Relaxed structures: MnCo2Sb

In MnCo2Sb, every Sb atom was replaced by Ga or Ge. Each began in the structure of MnCo2Sb, and the atoms and the lattice relaxed within its symmetry.

MnCo2Ga (Fm-3m), held on the lattice of MnCo2Sb, spin-polarized, relaxed in PBEsol (VASP):
{"group": "Fm-3m", "cell": {"a": 5.931}, "sites": [["Co", "8c", 0.25, 0.25, 0.25], ["Ga", "4b", 0, 0, 0.5], ["Mn", "4a", 0, 0, 0]]}

MnCo2Ga (Fm-3m), held on the lattice of MnCo2Sb, spin-polarized, relaxed in PBE (our DFT code):
{"group": "Fm-3m", "cell": {"a": 6.018}, "sites": [["Co", "8c", 0.25, 0.25, 0.25], ["Ga", "4b", 0, 0, 0.5], ["Mn", "4a", 0, 0, 0]]}

MnCo2Ga (Fm-3m), held on the lattice of MnCo2Sb, spin-polarized, relaxed in r2SCAN (VASP) (doubtful):
{"group": "Fm-3m", "cell": {"a": 5.974}, "sites": [["Co", "8c", 0.25, 0.25, 0.25], ["Ga", "4b", 0, 0, 0.5], ["Mn", "4a", 0, 0, 0]]}
